Relaxed structures: BaFe2As2

Biaxial strain was applied to BaFe2As2 in the (110) plane. Positive strain is tensile. Indices refer to the conventional cell of the ordered crystal (I4/mmm). The atoms and the rest of the lattice relaxed, so that the only stress is the imposed one.

BaFe2As2 (I4/mmm), -0.75% biaxial strain in the (110) plane, relaxed in PBE (VASP) (doubtful):
{"group": "Fmmm", "cell": {"a": 5.573, "b": 5.643, "c": 12.528}, "sites": [["As", "8i", 0, 0, 0.3457], ["Ba", "4a", 0, 0, 0], ["Fe", "8f", 0.25, 0.25, 0.25]]}

BaFe2As2 (I4/mmm), -1.5% biaxial strain in the (110) plane, relaxed in PBE (VASP) (doubtful):
{"group": "Fmmm", "cell": {"a": 5.531, "b": 5.669, "c": 12.434}, "sites": [["As", "8i", 0, 0, 0.3463], ["Ba", "4a", 0, 0, 0], ["Fe", "8f", 0.25, 0.25, 0.25]]}

BaFe2As2 (I4/mmm), -2.25% biaxial strain in the (110) plane, relaxed in PBE (VASP) (doubtful):
{"group": "Fmmm", "cell": {"a": 5.489, "b": 5.696, "c": 12.339}, "sites": [["As", "8i", 0, 0, 0.3468], ["Ba", "4a", 0, 0, 0], ["Fe", "8f", 0.25, 0.25, 0.25]]}

BaFe2As2 (I4/mmm), -2.25% biaxial strain in the (110) plane, other dimensions held, relaxed in PBE (VASP) (doubtful):
{"group": "Fmmm", "cell": {"a": 5.489, "b": 5.615, "c": 12.339}, "sites": [["As", "8i", 0, 0, 0.3476], ["Ba", "4a", 0, 0, 0], ["Fe", "8f", 0.25, 0.25, 0.25]]}
